Relaxed structures: Fe2SnBiO6

In Fe2SnBiO6, one Fe atom in 8 (3-fold site) was replaced by Co, Ru or Ir. All runs used one cell of 40 atoms, in which the atoms and the lattice relaxed.

Fe2SnBiO6 (R3), spin-polarized, not the ground state, relaxed in r2SCAN:
{"group": "R3", "cell": {"a": 5.451, "c": 14.251}, "sites": [["Bi", "3a", 0, 0, 0.9966], ["Fe", "3a", 0, 0, 0.2722], ["Fe", "3a", 0, 0, 0.776], ["O", "9b", 0.007, 0.3497, 0.5458], ["O", "9b", 0.0285, 0.6149, 0.0512], ["Sn", "3a", 0, 0, 0.4851]]}

Fe2SnBiO6 (R3), spin-polarized, not the ground state, relaxed in PBEsol:
{"group": "R3", "cell": {"a": 5.43, "c": 14.261}, "sites": [["Bi", "3a", 0, 0, 0.9971], ["Fe", "3a", 0, 0, 0.2713], ["Fe", "3a", 0, 0, 0.7765], ["O", "9b", 0.0108, 0.3554, 0.5458], ["O", "9b", 0.0243, 0.6099, 0.0509], ["Sn", "3a", 0, 0, 0.4856]]}

Fe2SnBiO6 (R3), spin-polarized, not the ground state, relaxed in HSE06:
{"group": "R3", "cell": {"a": 5.48, "c": 14.134}, "sites": [["Bi", "3a", 0, 0, 0.9967], ["Fe", "3a", 0, 0, 0.2775], ["Fe", "3a", 0, 0, 0.7746], ["O", "9b", 0.0122, 0.3404, 0.8829], ["O", "9b", 0.0383, 0.6276, 0.0531], ["Sn", "3a", 0, 0, 0.4886]]}

Co substituting for Fe (3-fold site) in Fe2SnBiO6 (R3), 1 in 8, spin-polarized, not the ground state, relaxed in r2SCAN:
{"group": "R3", "cell": {"a": 10.855, "c": 14.303}, "sites": [["Bi", "3a", 0, 0, 0.9976], ["Bi", "9b", 0.1675, 0.8295, 0.3372], ["Co", "3a", 0, 0, 0.7828], ["Fe", "3a", 0, 0, 0.2772], ["Fe", "9b", 0.0015, 0.4991, 0.2776], ["Fe", "9b", 0.1647, 0.3347, 0.1164], ["O", "9b", 0.0091, 0.8387, 0.2188], ["O", "9b", 0.0104, 0.335, 0.2158], ["O", "9b", 0.0391, 0.6741, 0.7241], ["O", "9b", 0.0462, 0.1839, 0.7197], ["O", "9b", 0.1411, 0.4611, 0.7219], ["O", "9b", 0.1525, 0.0231, 0.3888], ["O", "9b", 0.1634, 0.6744, 0.2151], ["O", "9b", 0.1665, 0.1597, 0.8817], ["Sn", "3a", 0, 0, 0.4892], ["Sn", "9b", 0.1656, 0.8313, 0.8226]]}

Co substituting for Fe (3-fold site) in Fe2SnBiO6 (R3), 1 in 8, spin-polarized, not the ground state, relaxed in PBEsol:
{"group": "R3", "cell": {"a": 10.848, "c": 14.22}, "sites": [["Bi", "3a", 0, 0, 0.0027], ["Bi", "9b", 0.0033, 0.5025, 0.9958], ["Co", "3a", 0, 0, 0.2176], ["Fe", "3a", 0, 0, 0.7241], ["Fe", "9b", 0.0001, 0.498, 0.2179], ["Fe", "9b", 0.1662, 0.3359, 0.0569], ["O", "9b", 0.0039, 0.3442, 0.1165], ["O", "9b", 0.0065, 0.8283, 0.4501], ["O", "9b", 0.0082, 0.7063, 0.9444], ["O", "9b", 0.0093, 0.843, 0.118], ["O", "9b", 0.0126, 0.2061, 0.9449], ["O", "9b", 0.0256, 0.154, 0.6108], ["O", "9b", 0.1724, 0.6783, 0.4481], ["O", "9b", 0.1813, 0.0451, 0.2796], ["Sn", "3a", 0, 0, 0.5098], ["Sn", "9b", 0.0003, 0.5019, 0.51]]}

Ru substituting for Fe (3-fold site) in Fe2SnBiO6 (R3), 1 in 8, spin-polarized, not the ground state, relaxed in r2SCAN:
{"group": "R3", "cell": {"a": 10.907, "c": 14.186}, "sites": [["Bi", "3a", 0, 0, 0.5], ["Bi", "9b", 0.0032, 0.5044, 0.4939], ["Fe", "3a", 0, 0, 0.2207], ["Fe", "9b", 0.0014, 0.4994, 0.7169], ["Fe", "9b", 0.1645, 0.3352, 0.5557], ["O", "9b", 0.0011, 0.346, 0.6161], ["O", "9b", 0.0056, 0.83, 0.9486], ["O", "9b", 0.0098, 0.7093, 0.4444], ["O", "9b", 0.0105, 0.8361, 0.6215], ["O", "9b", 0.0135, 0.2073, 0.4472], ["O", "9b", 0.0239, 0.1521, 0.11], ["O", "9b", 0.1686, 0.1594, 0.2815], ["O", "9b", 0.1795, 0.0381, 0.7727], ["Ru", "3a", 0, 0, 0.7001], ["Sn", "3a", 0, 0, 0.0086], ["Sn", "9b", 0.0052, 0.5029, 0.0099]]}

Ru substituting for Fe (3-fold site) in Fe2SnBiO6 (R3), 1 in 8, spin-polarized, not the ground state, relaxed in PBEsol:
{"group": "R3", "cell": {"a": 10.888, "c": 14.127}, "sites": [["Bi", "3a", 0, 0, 0.9981], ["Bi", "9b", 0.0012, 0.5029, 0.9952], ["Fe", "3a", 0, 0, 0.7231], ["Fe", "9b", 0.0007, 0.5003, 0.2184], ["Fe", "9b", 0.1643, 0.3343, 0.0582], ["O", "9b", 0.0039, 0.347, 0.116], ["O", "9b", 0.0052, 0.8282, 0.4487], ["O", "9b", 0.0112, 0.711, 0.9487], ["O", "9b", 0.0115, 0.2069, 0.9476], ["O", "9b", 0.0128, 0.8424, 0.1232], ["O", "9b", 0.0279, 0.1542, 0.6111], ["O", "9b", 0.172, 0.1592, 0.7838], ["O", "9b", 0.1751, 0.0362, 0.2727], ["Ru", "3a", 0, 0, 0.2013], ["Sn", "3a", 0, 0, 0.5088], ["Sn", "9b", 0.0046, 0.5024, 0.5105]]}

Ru substituting for Fe (3-fold site) in Fe2SnBiO6 (R3), 1 in 8, spin-polarized, not the ground state, relaxed in HSE06:
{"group": "R3", "cell": {"a": 10.959, "c": 14.065}, "sites": [["Bi", "3a", 0, 0, 0.9984], ["Bi", "9b", 0.0046, 0.5029, 0.9984], ["Fe", "3a", 0, 0, 0.7208], ["Fe", "9b", 0.0007, 0.4992, 0.7225], ["Fe", "9b", 0.0018, 0.5017, 0.2233], ["O", "9b", 0.0014, 0.3268, 0.45], ["O", "9b", 0.008, 0.8344, 0.1187], ["O", "9b", 0.0189, 0.2098, 0.9503], ["O", "9b", 0.0193, 0.1475, 0.6116], ["O", "9b", 0.0205, 0.7084, 0.9475], ["O", "9b", 0.1618, 0.1593, 0.7843], ["O", "9b", 0.1657, 0.6713, 0.1135], ["O", "9b", 0.1782, 0.0321, 0.2714], ["Ru", "3a", 0, 0, 0.1984], ["Sn", "3a", 0, 0, 0.5094], ["Sn", "9b", 0.0028, 0.4996, 0.5106]]}

Ir substituting for Fe (3-fold site) in Fe2SnBiO6 (R3), 1 in 8, spin-polarized, not the ground state, relaxed in r2SCAN:
{"group": "R3", "cell": {"a": 10.909, "c": 14.295}, "sites": [["Bi", "3a", 0, 0, 0.9971], ["Bi", "9b", 0.0002, 0.5021, 0.9972], ["Fe", "3a", 0, 0, 0.7224], ["Fe", "9b", 0.0006, 0.4989, 0.2183], ["Fe", "9b", 0.1654, 0.3365, 0.0576], ["Ir", "3a", 0, 0, 0.1997], ["O", "9b", 0.0025, 0.8298, 0.4488], ["O", "9b", 0.0054, 0.8404, 0.1205], ["O", "9b", 0.0109, 0.7078, 0.9442], ["O", "9b", 0.0158, 0.2107, 0.9512], ["O", "9b", 0.0168, 0.3338, 0.453], ["O", "9b", 0.0252, 0.1524, 0.6109], ["O", "9b", 0.1661, 0.16, 0.7844], ["O", "9b", 0.1748, 0.03, 0.2696], ["Sn", "3a", 0, 0, 0.5102], ["Sn", "9b", 0.0044, 0.501, 0.5121]]}

Ir substituting for Fe (3-fold site) in Fe2SnBiO6 (R3), 1 in 8, spin-polarized, not the ground state, relaxed in PBEsol:
{"group": "R3", "cell": {"a": 10.888, "c": 14.194}, "sites": [["Bi", "3a", 0, 0, 0.4932], ["Bi", "9b", 0.1657, 0.8305, 0.8292], ["Fe", "3a", 0, 0, 0.2218], ["Fe", "9b", 0.0006, 0.5019, 0.7171], ["Fe", "9b", 0.1657, 0.3345, 0.5567], ["Ir", "3a", 0, 0, 0.6993], ["O", "9b", 0.0042, 0.828, 0.9471], ["O", "9b", 0.0047, 0.3482, 0.615], ["O", "9b", 0.0102, 0.844, 0.6209], ["O", "9b", 0.0112, 0.2072, 0.4464], ["O", "9b", 0.0146, 0.7121, 0.4479], ["O", "9b", 0.0306, 0.155, 0.1101], ["O", "9b", 0.1711, 0.1595, 0.2845], ["O", "9b", 0.1737, 0.0309, 0.7694], ["Sn", "3a", 0, 0, 0.008], ["Sn", "9b", 0.0046, 0.5005, 0.0096]]}

Ir substituting for Fe (3-fold site) in Fe2SnBiO6 (R3), 1 in 8, spin-polarized, not the ground state, relaxed in HSE06 (doubtful: the cells may be in different spin or electronic states, so their differences needn't come from the stated change):
{"group": "R3", "cell": {"a": 10.861, "c": 14.467}, "sites": [["Bi", "3a", 0, 0, 0.0008], ["Bi", "9b", 0.1685, 0.8313, 0.3344], ["Fe", "3a", 0, 0, 0.2763], ["Fe", "9b", 0.0042, 0.5017, 0.2763], ["Fe", "9b", 0.1662, 0.3362, 0.1152], ["Ir", "3a", 0, 0, 0.8009], ["O", "9b", 0.001, 0.8407, 0.8803], ["O", "9b", 0.003, 0.3553, 0.8794], ["O", "9b", 0.0031, 0.8408, 0.2164], ["O", "9b", 0.0273, 0.1742, 0.7311], ["O", "9b", 0.0396, 0.6764, 0.7264], ["O", "9b", 0.1374, 0.4579, 0.7171], ["O", "9b", 0.1527, 0.0253, 0.3878], ["O", "9b", 0.1672, 0.6764, 0.2154], ["Sn", "3a", 0, 0, 0.4879], ["Sn", "9b", 0.1663, 0.3378, 0.8204]]}
